Relaxed structures: Cs2Ge2Br3I3

One point defect at a time was put into Cs2Ge2Br3I3: Br vacancy (next to 1 Ge); Br interstitial. The perfect cell has 30 atoms. Its lattice was held, and the atoms relaxed.

A neutral Br vacancy (next to 1 Ge) in Cs2Ge2Br3I3 (Cm), 30-atom cell, spin-polarized, relaxed in PBEsol (GPAW):
29
Lattice="-8.1361 0 -0.0689 0.2097 0 -11.4016 4.0681 -12.124 0.0344" pbc="T T T"
Cs 0.256 -8.048 -11.314
Br -1.747 -10.199 -8.749
Ge -4.002 -7.947 -8.654
Br -5.764 -6.096 -8.734
Br -1.815 -6.039 -8.686
Br -1.768 -2.174 -8.712
Ge 0.203 -11.839 -8.621
Br 2.12 -10.073 -8.626
Ge -0.073 -4.096 -8.608
I -4.025 -0.06 -5.851
I -3.909 -8.104 -5.799
Cs 0.133 -8.096 -5.812
I 0.192 -4.028 -5.801
Cs -3.835 -4.151 -5.712
Cs 4.078 -12.061 -5.6
I -6.003 -6.057 -2.9
I -6.016 -2.033 -2.925
I -1.953 -2.032 -2.863
I -1.976 -10.129 -2.808
I 2.067 -10.082 -2.803
I -1.913 -6.097 -2.795
Ge -4.001 -8.079 -2.71
Ge 0.091 -4.032 -2.65
Ge -4.017 -0.005 -2.695
Br -4.042 -8.115 -0.053
Cs -3.96 -4.138 -0.056
Br -4.031 -0.135 -0.074
Cs 3.973 -12.032 0.022
Br 0.174 -3.982 -0.029

A neutral Br interstitial in Cs2Ge2Br3I3 (Cm), 30-atom cell, relaxed in PBEsol (GPAW):
31
Lattice="-8.1361 0 -0.0689 0.2097 0 -11.4016 4.0681 -12.124 0.0344" pbc="T T T"
Cs -4.039 -4.155 -11.158
Cs -7.69 0 -11.171
Cs 0.029 -7.969 -11.124
Br -1.643 -10.207 -8.707
Br 2.366 -10.015 -8.688
Br -1.702 -2.109 -8.723
Br -5.711 -1.917 -8.741
Ge -4.105 -8.093 -8.586
Br -5.876 -6.226 -8.632
Br -1.808 -5.898 -8.597
Ge -0.037 -4.031 -8.552
Ge -3.949 0 -8.621
Cs -7.761 0 -6.272
Cs 0.103 -8.036 -6.013
Cs -3.965 -4.088 -6.048
I -3.815 0 -5.863
I -3.904 -8.19 -5.829
I 0.164 -3.934 -5.795
I -1.633 -6.412 -2.954
I -5.701 -5.712 -2.988
Br -0.805 0 -2.966
I -2.613 -2.853 -2.776
I -2.044 -10.149 -2.708
I 1.455 -9.271 -2.742
Ge -4 -8.108 -2.659
I -6.112 -1.975 -2.743
Ge -3.309 0 -2.695
Ge 0.068 -4.016 -2.625
Br -3.975 -7.958 -0.092
Br 0.093 -4.166 -0.057
Br -3.454 0 -0.13
